Relaxed structures: YCo2

In YCo2, one Y atom in 8 was replaced by Zr, Lu or Hf. All runs used one cell of 24 atoms, in which the atoms and the lattice relaxed.

YCo2 (Fd-3m), spin-polarized, relaxed in SOGGA11 (VASP):
{"group": "Fd-3m", "origin": 2, "cell": {"a": 7.293}, "sites": [["Co", "16d", 0, 0, 0.5], ["Y", "8a", 0.125, 0.125, 0.125]]}

Zr substituting for Y in YCo2 (Fd-3m), 1 in 8, spin-polarized, relaxed in r2SCAN (VASP):
{"group": "P-43m", "cell": {"a": 7.139}, "sites": [["Co", "4e", 0.3743, 0.3743, 0.6257], ["Co", "12i", 0.1224, 0.1224, 0.6304], ["Y", "3c", 0, 0.5, 0.5], ["Y", "4e", 0.2501, 0.2501, 0.2501], ["Zr", "1a", 0, 0, 0]]}

Zr substituting for Y in YCo2 (Fd-3m), 1 in 8, spin-polarized, relaxed in PBEsol (VASP):
{"group": "P-43m", "cell": {"a": 6.999}, "sites": [["Co", "4e", 0.3745, 0.3745, 0.6255], ["Co", "12i", 0.1219, 0.1219, 0.6313], ["Y", "3c", 0, 0.5, 0.5], ["Y", "4e", 0.2505, 0.2505, 0.2505], ["Zr", "1a", 0, 0, 0]]}

Zr substituting for Y in YCo2 (Fd-3m), 1 in 8, spin-polarized, relaxed in SOGGA11 (VASP):
{"group": "P-43m", "cell": {"a": 7.251}, "sites": [["Co", "4e", 0.3746, 0.3746, 0.6254], ["Co", "12i", 0.1219, 0.1219, 0.6317], ["Y", "3c", 0, 0.5, 0.5], ["Y", "4e", 0.2493, 0.2493, 0.2493], ["Zr", "1a", 0, 0, 0]]}

Lu substituting for Y in YCo2 (Fd-3m), 1 in 8, spin-polarized, relaxed in r2SCAN (VASP):
{"group": "P-43m", "cell": {"a": 7.158}, "sites": [["Co", "4e", 0.375, 0.375, 0.625], ["Co", "12i", 0.1235, 0.1235, 0.6283], ["Lu", "1a", 0, 0, 0], ["Y", "3c", 0, 0.5, 0.5], ["Y", "4e", 0.2499, 0.2499, 0.2499]]}

Lu substituting for Y in YCo2 (Fd-3m), 1 in 8, spin-polarized, relaxed in PBEsol (VASP):
{"group": "P-43m", "cell": {"a": 7.031}, "sites": [["Co", "4e", 0.3752, 0.3752, 0.6248], ["Co", "12i", 0.124, 0.124, 0.6276], ["Lu", "1a", 0, 0, 0], ["Y", "3c", 0, 0.5, 0.5], ["Y", "4e", 0.2498, 0.2498, 0.2498]]}

Lu substituting for Y in YCo2 (Fd-3m), 1 in 8, spin-polarized, relaxed in SOGGA11 (VASP):
{"group": "P-43m", "cell": {"a": 7.283}, "sites": [["Co", "4e", 0.3752, 0.3752, 0.6248], ["Co", "12i", 0.1242, 0.1242, 0.6273], ["Lu", "1a", 0, 0, 0], ["Y", "3c", 0, 0.5, 0.5], ["Y", "4e", 0.2497, 0.2497, 0.2497]]}

Hf substituting for Y in YCo2 (Fd-3m), 1 in 8, spin-polarized, relaxed in r2SCAN (VASP):
{"group": "P-43m", "cell": {"a": 7.132}, "sites": [["Co", "4e", 0.3744, 0.3744, 0.6256], ["Co", "12i", 0.1216, 0.1216, 0.6324], ["Hf", "1a", 0, 0, 0], ["Y", "3c", 0, 0.5, 0.5], ["Y", "4e", 0.2505, 0.2505, 0.2505]]}

Hf substituting for Y in YCo2 (Fd-3m), 1 in 8, spin-polarized, relaxed in PBEsol (VASP):
{"group": "P-43m", "cell": {"a": 6.994}, "sites": [["Co", "4e", 0.3747, 0.3747, 0.6253], ["Co", "12i", 0.1213, 0.1213, 0.6332], ["Hf", "1a", 0, 0, 0], ["Y", "3c", 0, 0.5, 0.5], ["Y", "4e", 0.2509, 0.2509, 0.2509]]}

Hf substituting for Y in YCo2 (Fd-3m), 1 in 8, spin-polarized, relaxed in SOGGA11 (VASP):
{"group": "P-43m", "cell": {"a": 7.247}, "sites": [["Co", "4e", 0.3746, 0.3746, 0.6254], ["Co", "12i", 0.1213, 0.1213, 0.6332], ["Hf", "1a", 0, 0, 0], ["Y", "3c", 0, 0.5, 0.5], ["Y", "4e", 0.2499, 0.2499, 0.2499]]}
